Ni5AuAg2 (Fmm2)

Ni5AuAg2 was built from Au3Ag (Pmm2) by replacing 83.3% of the Au by Ni in an ordered pattern.

Structure relaxed by PBEsol in a DFT program. Relaxed separately: the hybrid HISS, the machine-learned potential MACE-MPA-0 and r2SCAN.

Computing times, on virtual CPUs of a shared AMD EPYC server
Method | k-points | One run
PBEsol | 8×8×8 | 2.8 min on 1 CPU
r2SCAN | 8×8×8 | 2.9 min on 1 CPU
HISS | 7×7×7 | 2.7 min on 16 CPUs
MACE-MPA-0 | n/a | under 1 s on 1 CPU
PBEsol+DMFT (w2dynamics) | 8×8×8 | not given
One run is the wall time to compute the 8-atom cell from scratch, at fixed geometry with those k-points, plus any analysis of its bands, orbitals and charges, which differs between methods. DMFT's k-points and times are for primitive cells, which can have fewer atoms, and one run covers its bands and all the iterations of its loop.

HISS tends to make a metal's bands too wide and its moments too large, so a GGA is often nearer to measurement. HISS is a doubly range-separated hybrid on PBE, with exact exchange only at middle range. The density of states is a broadened average over interpolated bands, and can be 20% or more from the value at the Fermi level itself. Bulk Ni5AuAg2 was computed with parallel spins. At its relaxed geometry under PBEsol, one antiparallel start ends within 15 meV per magnetic atom, so the true order is left open.

{"space_group": "Fmm2 (No. 42)", "abc_angstrom": [5.248, 8.566, 9.111], "angles": [90, 90, 90], "sites": [["Ag", "8c", 0, 0.2635, 0.2507], ["Ni", "4a", 0, 0, 0.571], ["Au", "4a", 0, 0, 0.081], ["Ni", "8b", 0.25, 0.25, 0.4977], ["Ni", "8d", 0.2346, 0, 0.3424]]}

Property | PBEsol | HISS | MACE-MPA-0 | r2SCAN
Formation energy (eV/atom) | 0.215 | n/a | 0.211 | n/a
Spin moment per atom (μB) | 0.24 | 0.63 | n/a | 0.40
Volume per atom (Å³) | 12.80 | n/a | 13.56 | n/a
Bulk modulus (GPa) | 181 | n/a | 138 | n/a
Density of states within 0.4 eV of E_F (states/eV per atom) | 1.52 | 0.21 | n/a | 1.02
Shear modulus (GPa) | 51 | n/a | 43 | n/a

It has no band gap in PBEsol, and the states at the Fermi level are mainly Ni d. It has none in HISS either. Dynamical mean-field theory (PBEsol+DMFT in w2dynamics; U = 8.5 eV and J = 0.93 eV on Ni d) describes the paramagnet at 600 K. Such results depend on U and J. The paramagnet is a Fermi liquid. It has a mass enhancement of 2.9 and no large unscreened d moment.

At 0 K, PBEsol finds no imaginary vibration at the zone centre, though r2SCAN finds it unstable, with imaginary vibration at the zone centre (down to 185i cm⁻¹). In PBEsol it is unstable against its elements.